Computed properties of TiTa2CoAl8 (Pmm2)

The starting structure is that of TiAl2 (Cmmm), with 1/2 of the Ti replaced by Ta and 1/4 of the Ti replaced by Co in one ordered arrangement.

How was it computed?
The geometry is from r2SCAN (VASP, 450 eV cutoff) under symmetry constraints. Values from PBEsol (VASP) and the machine-learned potential PET-OMat-S follow a separate relaxation.

Computing times, on virtual CPUs of a shared Intel Xeon server
Method | k-points | One run
r2SCAN (VASP) | 9×9×3 | not given
r2SCAN (GPAW) | 9×9×3 | 3.3 min on 8 CPUs
PBEsol (VASP) | 9×9×3 | not given
TASK (VASP) | 9×9×3 | not given
PET-OMat-S | n/a | under 1 s on 1 CPU
One run is the wall time to compute the 12-atom cell from scratch, at fixed geometry with those k-points, plus any analysis of its bands, orbitals and charges, which differs between methods.

The properties listed below are for a state with no moment on Co. The density of states is a broadened average over interpolated bands, and can be 20% or more from the value at the Fermi level itself.

Where are the atoms?
Orthorhombic, Pmm2 (No. 25), with a = 3.908 Å, b = 3.925 Å, c = 11.785 Å
Al 1b (0, 1/2, 0.0046), 1c (1/2, 0, 0.0039), 1d (1/2, 1/2, 0.8244), 1d (1/2, 1/2, 0.1893), 1a (0, 0, 0.4835), 1d (1/2, 1/2, 0.4858), 1c (1/2, 0, 0.3325), 1c (1/2, 0, 0.6627)
Ti 1b (0, 1/2, 0.6497)
Co 1b (0, 1/2, 0.3555)
Ta 1a (0, 0, 0.1651), 1a (0, 0, 0.8431)

What does the calculation predict?
Formation energy (eV/atom): r2SCAN gives −0.300, PBEsol gives −0.279, PET-OMat-S gives −0.286
Volume per atom (Å³): r2SCAN gives 15.06, PBEsol gives 15.00, PET-OMat-S gives 15.39
Bulk modulus (GPa): PET-OMat-S gives 122
Density of states within 0.4 eV of E_F (states/eV per atom): r2SCAN gives 0.48, PBEsol gives 0.52

It has no band gap in r2SCAN, and the states at the Fermi level are mainly Co d, Ta d and Ti d. The force field EAM has no result, as it relaxes the crystal to another structure.

What is known of its stability?
At 0 K, PET-OMat-S finds no imaginary vibration in a supercell of 48 atoms.